Relaxed structures: HfZr3O8

In HfZr3O8, every Zr atom was replaced by Ti or Ge. Each began in the structure of HfZr3O8, and the atoms and the lattice relaxed within its symmetry.

HfZr3O8 (I4/mmm), unstable to distortion according to a learned potential, relaxed in r2SCAN:
{"group": "I4/mmm", "cell": {"a": 5.082, "c": 10.163}, "sites": [["Hf", "2a", 0, 0, 0], ["O", "16m", 0.2492, 0.2492, 0.1246], ["Zr", "2b", 0, 0, 0.5], ["Zr", "4d", 0, 0.5, 0.25]]}

HfZr3O8 (I4/mmm), unstable to distortion according to a learned potential, relaxed in PBE:
{"group": "I4/mmm", "cell": {"a": 5.111, "c": 10.223}, "sites": [["Hf", "2a", 0, 0, 0], ["O", "16m", 0.2494, 0.2494, 0.1247], ["Zr", "2b", 0, 0, 0.5], ["Zr", "4d", 0, 0.5, 0.25]]}

HfTi3O8 (I4/mmm), unstable to distortion according to a learned potential, relaxed in r2SCAN:
{"group": "I4/mmm", "cell": {"a": 4.868, "c": 9.727}, "sites": [["Hf", "2a", 0, 0, 0], ["O", "16m", 0.2449, 0.2449, 0.3728], ["Ti", "2b", 0, 0, 0.5], ["Ti", "4d", 0, 0.5, 0.25]]}

HfTi3O8 (I4/mmm), unstable to distortion according to a learned potential, relaxed in PBE:
{"group": "I4/mmm", "cell": {"a": 4.905, "c": 9.801}, "sites": [["Hf", "2a", 0, 0, 0], ["O", "16m", 0.2449, 0.2449, 0.3728], ["Ti", "2b", 0, 0, 0.5], ["Ti", "4d", 0, 0.5, 0.25]]}

HfGe3O8 (I4/mmm), unstable to distortion according to a learned potential, relaxed in r2SCAN:
{"group": "I4/mmm", "cell": {"a": 4.848, "c": 9.683}, "sites": [["Ge", "2b", 0, 0, 0.5], ["Ge", "4d", 0, 0.5, 0.25], ["Hf", "2a", 0, 0, 0], ["O", "16m", 0.2435, 0.2435, 0.372]]}

HfGe3O8 (I4/mmm), unstable to distortion according to a learned potential, relaxed in PBE:
{"group": "I4/mmm", "cell": {"a": 4.918, "c": 9.823}, "sites": [["Ge", "2b", 0, 0, 0.5], ["Ge", "4d", 0, 0.5, 0.25], ["Hf", "2a", 0, 0, 0], ["O", "16m", 0.2443, 0.2443, 0.3724]]}

HfGe3O8 (I4/mmm), held on the lattice of HfZr3O8, relaxed in r2SCAN:
{"group": "I4/mmm", "cell": {"a": 5.082, "c": 10.163}, "sites": [["Ge", "2b", 0, 0, 0.5], ["Ge", "4d", 0, 0.5, 0.25], ["Hf", "2a", 0, 0, 0], ["O", "16m", 0.2456, 0.2456, 0.3731]]}

HfGe3O8 (I4/mmm), held on the lattice of HfZr3O8, relaxed in PBE:
{"group": "I4/mmm", "cell": {"a": 5.111, "c": 10.223}, "sites": [["Ge", "2b", 0, 0, 0.5], ["Ge", "4d", 0, 0.5, 0.25], ["Hf", "2a", 0, 0, 0], ["O", "16m", 0.2462, 0.2462, 0.3733]]}
